Tetragonal AgLa2Y from first principles

AgLa2Y was built from MgLa2Y (P4mm) by replacing Mg by Ag.

How was it computed?
Our DFT code relaxed the cell in r2SCAN, with our DFT code's soft PAW datasets, plane waves to 500 eV, Gaussian smearing of 0.1 eV. A copy was also relaxed with PBEsol (our DFT code).

Computing times, on virtual CPUs of a shared AMD EPYC server
Method | k-points | One run
r2SCAN (our DFT code) | 11×11×4 | 58 s on 1 CPU
r2SCAN (VASP) | 11×11×4 | not given
PBEsol (our DFT code) | 11×11×4 | 30 s on 1 CPU
rMS-RPBEl (VASP) | 11×11×4 | not given
TPSS (VASP) | 11×11×4 | not given
HSE06 (our DFT code) | 9×9×3 | 1.8 min on 2 CPUs
HISS+SOC (our DFT code) | 9×9×3 | 5.1 min on 8 CPUs
One run is the wall time to compute the 4-atom cell from scratch, at fixed geometry with those k-points, plus any analysis of its bands, orbitals and charges, which differs between methods.

The plasma energy is the unscreened one, from the bands' slopes on the Fermi surface, which was sampled on a fine grid of its own, and not on the k-mesh. It is not the plasmon's energy, which is shifted by transitions between bands. Among metals that have been measured, Drude fits to optical data mostly come within 10% of such values for simple and noble metals. They are up to about 40% lower for transition metals and their compounds, and lower still for strongly correlated ones. The mean over directions is a root mean square. The product ρλ of resistivity and mean free path follows from the Fermi surface alone, which was sampled on a fine grid of its own, and not on the k-mesh. It assumes one mean free path λ for all electrons, and gives neither ρ nor λ by itself. The smaller it is, the less resistivity a thin film's or wire's surfaces add. As a guide to real films it is rough: among metals that have been measured, fits to resistivity against thickness match it for some, and are larger for most, at times tenfold. The mean over directions is a harmonic one.

Where are the atoms?
The crystal is tetragonal, P4mm (No. 99), with a = 3.711 Å, c = 9.001 Å. Its sites are Ag 1b (1/2, 1/2, 0.755); Y 1a (0, 0, 0.575); La 1a (0, 0, 0.985), 1b (1/2, 1/2, 0.281).

What is known of its stability?
At 0 K, PBEsol finds an imaginary vibration in a supercell of 128 atoms, which may only come from too few k-points.

What does the calculation predict?
Property | r2SCAN | PBEsol
Formation energy (eV/atom) | −0.122 | −0.124
Volume per atom (Å³) | 30.98 | 28.79
Drude plasma energy (mean over directions), in eV | 3.86 | 3.95
Resistivity times mean free path, ρλ (mean over directions), in 10⁻¹⁶ Ω m² | 12.4 | 11.2

It has no band gap in r2SCAN, and the states at the Fermi level are mainly La d and Y d. It has none in HSE06 or HISS+SOC either.